Relaxed structures: Sc3GaAlN5

Films of Sc3GaAlN5 with (010) faces were cut to different thicknesses. Each has the bulk's composition, and bare surfaces. Indices refer to the conventional cell of the ordered crystal (Imm2). The in-plane lattice was held at the bulk's, and all atoms relaxed.

Sc3GaAlN5 (Imm2), relaxed in r2SCAN+D3(BJ)-ATM:
{"group": "Imm2", "cell": {"a": 3.072, "b": 4.413, "c": 15.331}, "sites": [["Al", "2a", 0, 0, 0.2006], ["Ga", "2a", 0, 0, 0.3993], ["N", "2b", 0, 0.5, 0.1997], ["N", "2b", 0, 0.5, 0.4007], ["N", "2b", 0, 0.5, 0.6077], ["N", "2b", 0, 0.5, 0.795], ["N", "2b", 0, 0.5, 0.9951], ["Sc", "2a", 0, 0, 0.0003], ["Sc", "2a", 0, 0, 0.6016], ["Sc", "2a", 0, 0, 0.8]]}

The (010) surface of Sc3GaAlN5 (Imm2), 4.4 Å film, relaxed in HSE06:
20
Lattice="15.3351 0 0 0 3.0746 0 0 0 15.203" pbc="T T F"
N 3.012 0 6.29
N 6.205 0 6.253
Sc 4.612 1.537 6.269
Sc 1.444 1.537 6.412
Sc 7.775 1.537 6.446
N 15.18 0 6.617
N 9.381 0 6.668
N 12.211 0 6.813
Al 10.77 1.537 6.918
Ga 13.752 1.537 6.867
Al 3.103 0 8.285
Ga 6.084 0 8.336
N 4.544 1.537 8.39
N 1.714 1.537 8.535
N 7.512 1.537 8.586
Sc 0.107 0 8.757
Sc 9.112 0 8.791
Sc 12.28 0 8.934
N 10.679 1.537 8.913
N 13.873 1.537 8.95

The (010) surface of Sc3GaAlN5 (Imm2), 4.4 Å film, relaxed in PBEsol:
20
Lattice="15.2973 0 0 0 3.0692 0 0 0 15.203" pbc="T T F"
N 6.188 0 6.25
N 3.005 0 6.291
Sc 4.602 1.535 6.27
Sc 1.442 1.535 6.414
Sc 7.754 1.535 6.447
N 15.15 0 6.623
N 9.352 0 6.669
N 12.179 0 6.808
Al 10.741 1.535 6.915
Ga 13.722 1.535 6.871
Al 3.092 0 8.288
Ga 6.073 0 8.332
N 4.53 1.535 8.395
N 1.704 1.535 8.534
N 7.501 1.535 8.58
Sc 0.105 0 8.756
Sc 9.091 0 8.789
Sc 12.251 0 8.933
N 10.654 1.535 8.912
N 13.836 1.535 8.953

The (010) surface of Sc3GaAlN5 (Imm2), 4.4 Å film, relaxed in r2SCAN:
20
Lattice="15.356 0 0 0 3.0791 0 0 0 15.203" pbc="T T F"
N 6.215 0 6.245
N 3.014 0 6.287
Sc 4.62 1.54 6.254
Sc 1.444 1.54 6.405
Sc 7.787 1.54 6.438
N 15.194 0 6.622
N 9.401 0 6.672
N 12.226 0 6.821
Al 10.786 1.54 6.922
Ga 13.771 1.54 6.874
Al 3.108 0 8.281
Ga 6.093 0 8.329
N 4.548 1.54 8.382
N 1.723 1.54 8.531
N 7.516 1.54 8.581
Sc 0.109 0 8.765
Sc 9.122 0 8.798
Sc 12.298 0 8.949
N 10.692 1.54 8.916
N 13.893 1.54 8.958

The (010) surface of Sc3GaAlN5 (Imm2), 4.4 Å film, relaxed in r2SCAN+D3(BJ)-ATM:
20
Lattice="15.3314 0 0 0 3.0726 0 0 0 15.203" pbc="T T F"
N 6.205 0 6.245
N 3.009 0 6.288
Sc 4.612 1.536 6.254
Sc 1.441 1.536 6.406
Sc 7.775 1.536 6.438
N 15.17 0 6.622
N 9.386 0 6.671
N 12.207 0 6.82
Al 10.769 1.536 6.92
Ga 13.747 1.536 6.872
Al 3.104 0 8.283
Ga 6.082 0 8.331
N 4.541 1.536 8.383
N 1.721 1.536 8.532
N 7.504 1.536 8.581
Sc 0.11 0 8.765
Sc 9.107 0 8.797
Sc 12.278 0 8.949
N 10.675 1.536 8.915
N 13.871 1.536 8.958

The (010) surface of Sc3GaAlN5 (Imm2), 6.6 Å film, relaxed in HSE06:
30
Lattice="15.3351 0 0 0 3.0746 0 0 0 17.406" pbc="T T F"
N 9.352 0 6.51
N 12.2 0 6.495
N 15.208 0 6.472
Sc 1.488 1.537 6.512
Sc 7.743 1.537 6.512
N 3.024 0 6.592
N 6.174 0 6.557
Sc 4.598 1.537 6.62
Ga 13.759 1.537 6.574
Al 10.777 1.537 6.651
Al 3.019 0 8.703
Ga 6.198 0 8.703
Sc 9.249 0 8.703
Sc 12.294 0 8.703
Sc 15.309 0 8.703
N 1.573 1.537 8.703
N 4.507 1.537 8.703
N 7.67 1.537 8.703
N 10.762 1.537 8.703
N 13.801 1.537 8.703
N 3.024 0 10.814
N 6.174 0 10.849
Sc 4.598 1.537 10.786
Al 10.777 1.537 10.755
Ga 13.759 1.537 10.832
N 9.352 0 10.896
N 12.2 0 10.911
N 15.208 0 10.934
Sc 1.488 1.537 10.894
Sc 7.743 1.537 10.894

The (010) surface of Sc3GaAlN5 (Imm2), 6.6 Å film, relaxed in PBEsol:
30
Lattice="15.2973 0 0 0 3.0692 0 0 0 17.406" pbc="T T F"
N 9.322 0 6.514
N 12.164 0 6.491
N 15.179 0 6.476
Sc 1.485 1.535 6.517
Sc 7.724 1.535 6.52
N 3.018 0 6.598
N 6.156 0 6.559
Sc 4.588 1.535 6.624
Al 10.747 1.535 6.649
Ga 13.728 1.535 6.574
Al 3.011 0 8.703
Ga 6.181 0 8.703
Sc 9.228 0 8.703
Sc 12.268 0 8.703
Sc 15.273 0 8.703
N 1.565 1.535 8.703
N 4.489 1.535 8.703
N 7.66 1.535 8.703
N 10.74 1.535 8.703
N 13.768 1.535 8.703
N 3.018 0 10.808
N 6.156 0 10.847
Sc 4.588 1.535 10.782
Al 10.747 1.535 10.757
Ga 13.728 1.535 10.832
N 9.322 0 10.892
N 12.164 0 10.915
N 15.179 0 10.93
Sc 1.485 1.535 10.889
Sc 7.724 1.535 10.886

The (010) surface of Sc3GaAlN5 (Imm2), 6.6 Å film, relaxed in r2SCAN:
30
Lattice="15.356 0 0 0 3.0791 0 0 0 17.406" pbc="T T F"
N 9.37 0 6.507
N 12.211 0 6.492
N 15.224 0 6.468
Sc 1.489 1.54 6.503
Sc 7.756 1.54 6.502
N 3.027 0 6.593
N 6.184 0 6.553
Sc 4.606 1.54 6.614
Al 10.792 1.54 6.645
Ga 13.778 1.54 6.568
Al 3.023 0 8.703
Ga 6.21 0 8.703
Sc 9.261 0 8.703
Sc 12.313 0 8.703
Sc 15.331 0 8.703
N 1.581 1.54 8.703
N 4.508 1.54 8.703
N 7.674 1.54 8.703
N 10.777 1.54 8.703
N 13.822 1.54 8.703
N 3.027 0 10.813
Sc 4.606 1.54 10.792
Al 10.792 1.54 10.761
Ga 13.778 1.54 10.838
N 6.184 0 10.853
N 9.37 0 10.899
N 12.211 0 10.914
N 15.224 0 10.938
Sc 1.489 1.54 10.903
Sc 7.756 1.54 10.904

The (010) surface of Sc3GaAlN5 (Imm2), 6.6 Å film, relaxed in r2SCAN+D3(BJ)-ATM:
30
Lattice="15.3314 0 0 0 3.0726 0 0 0 17.406" pbc="T T F"
N 9.355 0 6.509
N 12.193 0 6.493
N 15.2 0 6.47
Sc 1.486 1.536 6.505
Sc 7.742 1.536 6.504
N 3.023 0 6.596
N 6.174 0 6.552
Sc 4.599 1.536 6.615
Al 10.774 1.536 6.647
Ga 13.755 1.536 6.571
Al 3.018 0 8.703
Ga 6.196 0 8.703
Sc 9.244 0 8.703
Sc 12.293 0 8.703
Sc 15.307 0 8.703
N 1.579 1.536 8.703
N 4.505 1.536 8.703
N 7.661 1.536 8.703
N 10.759 1.536 8.703
N 13.8 1.536 8.703
N 3.023 0 10.81
Sc 4.599 1.536 10.791
Al 10.774 1.536 10.759
Ga 13.755 1.536 10.835
N 6.174 0 10.854
N 9.355 0 10.897
N 12.193 0 10.913
N 15.2 0 10.936
Sc 1.486 1.536 10.901
Sc 7.742 1.536 10.902

The (010) surface of Sc3GaAlN5 (Imm2), 8.8 Å film, relaxed in HSE06:
40
Lattice="15.3351 0 0 0 3.0746 0 0 0 19.609" pbc="T T F"
N 3.013 0 6.493
N 6.188 0 6.459
N 15.178 0 6.522
Sc 1.461 1.537 6.475
Sc 4.598 1.537 6.496
Sc 7.779 1.537 6.485
N 9.382 0 6.561
N 12.21 0 6.622
Ga 13.725 1.537 6.672
Al 10.793 1.537 6.753
Al 3.045 0 8.573
Ga 6.178 0 8.562
N 1.605 1.537 8.633
N 4.509 1.537 8.585
N 7.64 1.537 8.643
Sc 9.238 0 8.748
Sc 15.315 0 8.715
N 10.742 1.537 8.811
N 13.808 1.537 8.833
Sc 12.279 0 8.856
N 3.075 0 10.798
N 6.141 0 10.776
Sc 4.612 1.537 10.753
Sc 1.57 1.537 10.861
Sc 7.648 1.537 10.894
N 9.272 0 10.976
N 12.177 0 11.024
N 15.307 0 10.966
Al 10.713 1.537 11.036
Ga 13.846 1.537 11.047
Al 3.125 0 12.856
Ga 6.057 0 12.937
N 1.715 1.537 13.048
N 4.543 1.537 12.987
Sc 0.112 0 13.124
Sc 9.128 0 13.134
Sc 12.265 0 13.113
N 7.51 1.537 13.087
N 10.681 1.537 13.116
N 13.855 1.537 13.15

The (010) surface of Sc3GaAlN5 (Imm2), 8.8 Å film, relaxed in PBEsol:
40
Lattice="15.2973 0 0 0 3.0692 0 0 0 19.609" pbc="T T F"
N 3.007 0 6.5
N 6.171 0 6.459
N 15.149 0 6.526
Sc 1.458 1.535 6.478
Sc 4.587 1.535 6.499
Sc 7.759 1.535 6.492
N 9.352 0 6.569
N 12.173 0 6.621
Ga 13.696 1.535 6.676
Al 10.762 1.535 6.755
Al 3.036 0 8.582
Ga 6.16 0 8.561
N 1.595 1.535 8.634
N 4.495 1.535 8.587
N 7.628 1.535 8.645
Sc 15.282 0 8.715
Sc 9.211 0 8.751
N 10.719 1.535 8.82
N 13.775 1.535 8.832
Sc 12.254 0 8.858
N 3.07 0 10.789
N 6.126 0 10.777
Sc 4.605 1.535 10.751
Sc 1.563 1.535 10.858
Sc 7.634 1.535 10.894
N 9.244 0 10.975
N 12.144 0 11.022
N 15.277 0 10.964
Al 10.685 1.535 11.027
Ga 13.809 1.535 11.048
Al 3.114 0 12.853
Ga 6.047 0 12.933
N 1.704 1.535 13.04
N 4.524 1.535 12.988
Sc 0.11 0 13.117
Sc 9.107 0 13.13
Sc 12.236 0 13.11
N 7.5 1.535 13.083
N 10.656 1.535 13.109
N 13.819 1.535 13.15

The (010) surface of Sc3GaAlN5 (Imm2), 8.8 Å film, relaxed in r2SCAN:
40
Lattice="15.356 0 0 0 3.0791 0 0 0 19.609" pbc="T T F"
N 3.015 0 6.487
N 6.197 0 6.451
N 15.192 0 6.516
Sc 1.461 1.54 6.461
Sc 4.605 1.54 6.483
Sc 7.792 1.54 6.472
N 9.402 0 6.556
N 12.223 0 6.618
Al 10.809 1.54 6.746
Ga 13.742 1.54 6.665
Al 3.049 0 8.565
Ga 6.191 0 8.556
N 1.612 1.54 8.627
N 4.508 1.54 8.577
N 7.645 1.54 8.637
Sc 9.25 0 8.745
Sc 15.338 0 8.71
N 10.757 1.54 8.807
N 13.828 1.54 8.833
Sc 12.298 0 8.859
N 3.079 0 10.802
N 6.15 0 10.776
Sc 4.62 1.54 10.75
Sc 1.572 1.54 10.864
Sc 7.66 1.54 10.899
N 9.29 0 10.982
N 12.186 0 11.032
N 15.324 0 10.972
Al 10.727 1.54 11.044
Ga 13.869 1.54 11.053
Al 3.131 0 12.863
Ga 6.064 0 12.944
N 4.545 1.54 12.991
Sc 0.114 0 13.137
Sc 9.139 0 13.148
Sc 12.283 0 13.126
N 1.724 1.54 13.053
N 7.514 1.54 13.093
N 10.693 1.54 13.122
N 13.875 1.54 13.158

The (010) surface of Sc3GaAlN5 (Imm2), 8.8 Å film, relaxed in r2SCAN+D3(BJ)-ATM:
40
Lattice="15.3314 0 0 0 3.0726 0 0 0 19.609" pbc="T T F"
N 3.011 0 6.493
N 6.188 0 6.455
N 15.169 0 6.52
Sc 1.459 1.536 6.466
Sc 4.598 1.536 6.487
Sc 7.779 1.536 6.477
N 9.387 0 6.562
N 12.204 0 6.622
Ga 13.72 1.536 6.67
Al 10.792 1.536 6.751
Al 3.044 0 8.573
Ga 6.177 0 8.56
N 1.609 1.536 8.63
N 4.504 1.536 8.581
N 7.633 1.536 8.641
Sc 9.233 0 8.747
Sc 15.314 0 8.713
N 10.74 1.536 8.812
N 13.806 1.536 8.834
Sc 12.279 0 8.86
Sc 4.613 1.536 10.749
N 3.074 0 10.797
N 6.141 0 10.775
Sc 1.568 1.536 10.862
Sc 7.649 1.536 10.896
N 9.275 0 10.978
N 12.17 0 11.028
N 15.299 0 10.968
Al 10.71 1.536 11.036
Ga 13.843 1.536 11.049
Al 3.126 0 12.858
Ga 6.054 0 12.939
N 1.721 1.536 13.047
N 4.538 1.536 12.987
Sc 0.113 0 13.132
Sc 9.124 0 13.143
Sc 12.263 0 13.122
N 7.503 1.536 13.089
N 10.677 1.536 13.116
N 13.853 1.536 13.154
